Relaxed structures: Au4Si

In Au4Si, a fraction x of the Si atoms was replaced by Sn. Every composition used one cell of 10 atoms with 2 of these sites, and the atoms and the lattice relaxed.

Au4Si (I-42m), relaxed in vdW-DF3-opt1 (Quantum ESPRESSO):
{"group": "I-42m", "cell": {"a": 5.702, "c": 5.504}, "sites": [["Au", "8i", 0.2047, 0.2047, 0.3404], ["Si", "2a", 0, 0, 0]]}

Au4Si (I-42m), relaxed in WC (SIESTA):
{"group": "I-42m", "cell": {"a": 5.625, "c": 5.642}, "sites": [["Au", "8i", 0.2039, 0.2039, 0.3435], ["Si", "2a", 0, 0, 0]]}

Au8SnSi (P-42m), unstable to distortion according to a learned potential, relaxed in PBEsol (our DFT code):
{"group": "P-42m", "cell": {"a": 5.89, "c": 5.506}, "sites": [["Au", "4n", 0.2136, 0.2136, 0.3652], ["Au", "4n", 0.309, 0.309, 0.8458], ["Si", "1b", 0.5, 0.5, 0.5], ["Sn", "1a", 0, 0, 0]]}

Au8SnSi (P-42m), unstable to distortion according to a learned potential, relaxed in vdW-DF3-opt1 (Quantum ESPRESSO):
{"group": "P-42m", "cell": {"a": 5.939, "c": 5.518}, "sites": [["Au", "4n", 0.2138, 0.2138, 0.366], ["Au", "4n", 0.3087, 0.3087, 0.8469], ["Si", "1b", 0.5, 0.5, 0.5], ["Sn", "1a", 0, 0, 0]]}

Au8SnSi (P-42m), unstable to distortion according to a learned potential, relaxed in LDA (VASP):
{"group": "P-42m", "cell": {"a": 5.845, "c": 5.47}, "sites": [["Au", "4n", 0.2129, 0.2129, 0.3656], ["Au", "4n", 0.3089, 0.3089, 0.8464], ["Si", "1b", 0.5, 0.5, 0.5], ["Sn", "1a", 0, 0, 0]]}

Au8SnSi (P-42m), unstable to distortion according to a learned potential, relaxed in r2SCAN+D3(BJ) (our DFT code):
{"group": "P-42m", "cell": {"a": 5.914, "c": 5.51}, "sites": [["Au", "4n", 0.2144, 0.2144, 0.3635], ["Au", "4n", 0.3082, 0.3082, 0.8452], ["Si", "1b", 0.5, 0.5, 0.5], ["Sn", "1a", 0, 0, 0]]}

Au8SnSi (P-42m), unstable to distortion according to a learned potential, relaxed in HSE06 (our DFT code):
{"group": "P-42m", "cell": {"a": 5.943, "c": 5.562}, "sites": [["Au", "4n", 0.2147, 0.2147, 0.3614], ["Au", "4n", 0.3084, 0.3084, 0.8434], ["Si", "1b", 0.5, 0.5, 0.5], ["Sn", "1a", 0, 0, 0]]}

Au8SnSi (P-42m), unstable to distortion according to a learned potential, relaxed in WC (SIESTA):
{"group": "P-42m", "cell": {"a": 5.845, "c": 5.684}, "sites": [["Au", "4n", 0.2117, 0.2117, 0.3676], ["Au", "4n", 0.3102, 0.3102, 0.8439], ["Si", "1b", 0.5, 0.5, 0.5], ["Sn", "1a", 0, 0, 0]]}

Au4Sn (I-42m), relaxed in r2SCAN (our DFT code):
{"group": "I-42m", "cell": {"a": 6.409, "c": 5.291}, "sites": [["Au", "8i", 0.2024, 0.2024, 0.3833], ["Sn", "2a", 0, 0, 0]]}

Au4Sn (I-42m), relaxed in PBEsol (our DFT code):
{"group": "I-42m", "cell": {"a": 6.316, "c": 5.286}, "sites": [["Au", "8i", 0.2019, 0.2019, 0.3845], ["Sn", "2a", 0, 0, 0]]}

Au4Sn (I-42m), relaxed in vdW-DF3-opt1 (Quantum ESPRESSO):
{"group": "I-42m", "cell": {"a": 6.36, "c": 5.305}, "sites": [["Au", "8i", 0.202, 0.202, 0.3854], ["Sn", "2a", 0, 0, 0]]}

Au4Sn (I-42m), relaxed in HSE06 (our DFT code):
{"group": "I-42m", "cell": {"a": 6.342, "c": 5.383}, "sites": [["Au", "8i", 0.2023, 0.2023, 0.377], ["Sn", "2a", 0, 0, 0]]}
